Relaxed structures: PtNi2CuAl2

Films of PtNi2CuAl2 with (110) faces were cut to different thicknesses. Each has the bulk's composition, and bare surfaces. The in-plane lattice was held at the bulk's, and all atoms relaxed.

PtNi2CuAl2 (P4mm), relaxed in r2SCAN (VASP):
{"group": "P4mm", "cell": {"a": 2.907, "c": 8.74}, "sites": [["Al", "1b", 0.5, 0.5, 0.1568], ["Al", "1b", 0.5, 0.5, 0.8342], ["Cu", "1a", 0, 0, 0.3182], ["Ni", "1a", 0, 0, 0.0012], ["Ni", "1a", 0, 0, 0.6886], ["Pt", "1b", 0.5, 0.5, 0.501]]}

PtNi2CuAl2 (P4mm), relaxed in PBEsol (VASP):
{"group": "P4mm", "cell": {"a": 2.909, "c": 8.683}, "sites": [["Al", "1b", 0.5, 0.5, 0.1579], ["Al", "1b", 0.5, 0.5, 0.8333], ["Cu", "1a", 0, 0, 0.3192], ["Ni", "1a", 0, 0, 0.0012], ["Ni", "1a", 0, 0, 0.6874], ["Pt", "1b", 0.5, 0.5, 0.5009]]}

The (110) surface of PtNi2CuAl2 (P4mm), 4.1 Å film, relaxed in r2SCAN (VASP):
12
Lattice="8.7404 0 0 0 4.1118 0 0 0 15.0569" pbc="T T F"
Cu 5.947 2.056 6.337
Al 1.459 0 6.399
Al 7.257 0 6.465
Pt 4.45 0 6.555
Ni 8.728 2.056 6.65
Ni 2.75 2.056 6.667
Ni 2.75 0 8.39
Ni 8.728 0 8.407
Pt 4.45 2.056 8.501
Al 7.257 2.056 8.592
Cu 5.947 0 8.72
Al 1.459 2.056 8.658

The (110) surface of PtNi2CuAl2 (P4mm), 4.1 Å film, relaxed in PBEsol (VASP):
12
Lattice="8.6835 0 0 0 4.1135 0 0 0 15.0569" pbc="T T F"
Cu 5.894 2.057 6.305
Al 1.466 0 6.387
Al 7.19 0 6.46
Pt 4.428 0 6.574
Ni 2.744 2.057 6.658
Ni 8.67 2.057 6.663
Ni 2.744 0 8.399
Ni 8.67 0 8.394
Pt 4.428 2.057 8.483
Al 7.19 2.057 8.597
Al 1.466 2.057 8.67
Cu 5.894 0 8.752

The (110) surface of PtNi2CuAl2 (P4mm), 6.2 Å film, relaxed in r2SCAN (VASP):
18
Lattice="8.7404 0 0 0 4.1118 0 0 0 17.1137" pbc="T T F"
Al 1.475 0 6.432
Al 7.326 0 6.396
Cu 5.963 2.056 6.365
Pt 4.372 0 6.606
Ni 8.733 2.056 6.592
Ni 2.749 2.056 6.666
Ni 2.689 0 8.557
Cu 6.024 0 8.557
Ni 8.681 0 8.557
Al 1.365 2.056 8.557
Pt 4.465 2.056 8.557
Al 7.312 2.056 8.557
Ni 2.749 2.056 10.448
Pt 4.372 0 10.508
Ni 8.733 2.056 10.521
Al 1.475 0 10.681
Al 7.326 0 10.718
Cu 5.963 2.056 10.749

The (110) surface of PtNi2CuAl2 (P4mm), 6.2 Å film, relaxed in PBEsol (VASP):
18
Lattice="8.6835 0 0 0 4.1135 0 0 0 17.1137" pbc="T T F"
Al 1.481 0 6.413
Al 7.26 0 6.382
Cu 5.902 2.057 6.356
Pt 4.347 0 6.622
Ni 8.679 2.057 6.587
Ni 2.748 2.057 6.661
Ni 2.672 0 8.557
Cu 5.99 0 8.557
Ni 8.623 0 8.557
Al 1.365 2.057 8.557
Pt 4.435 2.057 8.557
Al 7.256 2.057 8.557
Pt 4.347 0 10.492
Ni 2.748 2.057 10.453
Ni 8.679 2.057 10.527
Al 1.481 0 10.7
Al 7.26 0 10.732
Cu 5.902 2.057 10.757

The (110) surface of PtNi2CuAl2 (P4mm), 8.2 Å film, relaxed in r2SCAN (VASP):
24
Lattice="8.7404 0 0 0 4.1118 0 0 0 19.1706" pbc="T T F"
Al 1.496 0 6.433
Al 7.323 0 6.361
Cu 5.945 2.056 6.373
Pt 4.365 0 6.601
Ni 0.018 2.056 6.6
Ni 2.738 2.056 6.668
Cu 6.01 0 8.537
Ni 8.688 0 8.548
Al 7.327 2.056 8.517
Ni 2.714 0 8.586
Al 1.393 2.056 8.584
Pt 4.425 2.056 8.578
Al 1.393 0 10.587
Pt 4.425 0 10.593
Ni 2.714 2.056 10.585
Cu 6.01 2.056 10.634
Ni 8.688 2.056 10.622
Al 7.327 0 10.653
Ni 2.738 0 12.503
Ni 0.018 0 12.571
Pt 4.365 2.056 12.569
Al 1.496 2.056 12.737
Cu 5.945 0 12.798
Al 7.323 2.056 12.809

The (110) surface of PtNi2CuAl2 (P4mm), 8.2 Å film, relaxed in PBEsol (VASP):
24
Lattice="8.6835 0 0 0 4.1135 0 0 0 19.1706" pbc="T T F"
Al 1.501 0 6.418
Al 7.252 0 6.351
Cu 5.879 2.057 6.359
Pt 4.343 0 6.623
Ni 0.022 2.057 6.59
Ni 2.742 2.057 6.66
Ni 8.632 0 8.541
Al 7.273 2.057 8.504
Ni 2.7 0 8.59
Cu 5.972 0 8.555
Al 1.39 2.057 8.578
Pt 4.395 2.057 8.578
Al 1.39 0 10.593
Pt 4.395 0 10.593
Ni 2.7 2.057 10.58
Cu 5.972 2.057 10.616
Ni 8.632 2.057 10.629
Al 7.273 0 10.667
Ni 2.742 0 12.511
Pt 4.343 2.057 12.548
Ni 0.022 0 12.58
Cu 5.879 0 12.811
Al 1.501 2.057 12.753
Al 7.252 2.057 12.82
